Relaxed structures: MgZnO2

In MgZnO2, one Zn atom in 8 (site 2 of 2) was replaced by Cu or Ag. All runs used one cell of 32 atoms, in which the atoms and the lattice relaxed.

MgZnO2 (R3m), relaxed in LDA (VASP):
{"group": "R3m", "cell": {"a": 3.195, "c": 31.156}, "sites": [["Mg", "3a", 0, 0, 0.0007], ["Mg", "3a", 0, 0, 0.2503], ["O", "3a", 0, 0, 0.1875], ["O", "3a", 0, 0, 0.4372], ["O", "3a", 0, 0, 0.6871], ["O", "3a", 0, 0, 0.9378], ["Zn", "3a", 0, 0, 0.4998], ["Zn", "3a", 0, 0, 0.7497]]}

Cu substituting for Zn (site 2 of 2) in MgZnO2 (R3m), 1 in 8, spin-polarized, relaxed in LDA (VASP):
{"group": "R3m", "cell": {"a": 6.382, "c": 31.161}, "sites": [["Cu", "3a", 0, 0, 0.001], ["Mg", "3a", 0, 0, 0.5008], ["Mg", "3a", 0, 0, 0.7502], ["Mg", "9b", 0.0002, 0.5001, 0.5007], ["Mg", "9b", 0.0005, 0.5002, 0.7502], ["O", "3a", 0, 0, 0.187], ["O", "3a", 0, 0, 0.4378], ["O", "3a", 0, 0, 0.6874], ["O", "3a", 0, 0, 0.9374], ["O", "9b", 0.0002, 0.5001, 0.4378], ["O", "9b", 0.1667, 0.3333, 0.5205], ["O", "9b", 0.1667, 0.3335, 0.2705], ["O", "9b", 0.1674, 0.3349, 0.0207], ["Zn", "3a", 0, 0, 0.2495], ["Zn", "9b", 0.1668, 0.3336, 0.3328], ["Zn", "9b", 0.1675, 0.3351, 0.5831]]}

Ag substituting for Zn (site 2 of 2) in MgZnO2 (R3m), 1 in 8, spin-polarized, relaxed in LDA (VASP):
{"group": "R3m", "cell": {"a": 6.417, "c": 31.426}, "sites": [["Ag", "3a", 0, 0, 0.9996], ["Mg", "3a", 0, 0, 0.2498], ["Mg", "3a", 0, 0, 0.499], ["Mg", "9b", 0.0025, 0.5013, 0.2484], ["Mg", "9b", 0.167, 0.334, 0.8326], ["O", "3a", 0, 0, 0.0694], ["O", "3a", 0, 0, 0.3128], ["O", "3a", 0, 0, 0.5606], ["O", "3a", 0, 0, 0.8127], ["O", "9b", 0.0004, 0.5002, 0.0629], ["O", "9b", 0.0284, 0.5142, 0.3103], ["O", "9b", 0.167, 0.3341, 0.8954], ["O", "9b", 0.1674, 0.3347, 0.1468], ["Zn", "3a", 0, 0, 0.7506], ["Zn", "9b", 0.0017, 0.5009, 0.0008], ["Zn", "9b", 0.168, 0.3359, 0.0847]]}

Ag substituting for Zn (site 2 of 2) in MgZnO2 (R3m), 1 in 8, spin-polarized, relaxed in r2SCAN (VASP):
{"group": "R3m", "cell": {"a": 6.478, "c": 31.86}, "sites": [["Ag", "3a", 0, 0, 0.0013], ["Mg", "3a", 0, 0, 0.2494], ["Mg", "3a", 0, 0, 0.4994], ["Mg", "9b", 0.0026, 0.5013, 0.248], ["Mg", "9b", 0.167, 0.334, 0.8327], ["O", "3a", 0, 0, 0.0708], ["O", "3a", 0, 0, 0.312], ["O", "3a", 0, 0, 0.5605], ["O", "3a", 0, 0, 0.8129], ["O", "9b", 0.0004, 0.5002, 0.0626], ["O", "9b", 0.0279, 0.514, 0.3095], ["O", "9b", 0.1669, 0.3338, 0.8951], ["O", "9b", 0.1677, 0.3353, 0.1472], ["Zn", "3a", 0, 0, 0.7507], ["Zn", "9b", 0.0022, 0.5011, 0.0006], ["Zn", "9b", 0.1686, 0.3373, 0.0851]]}
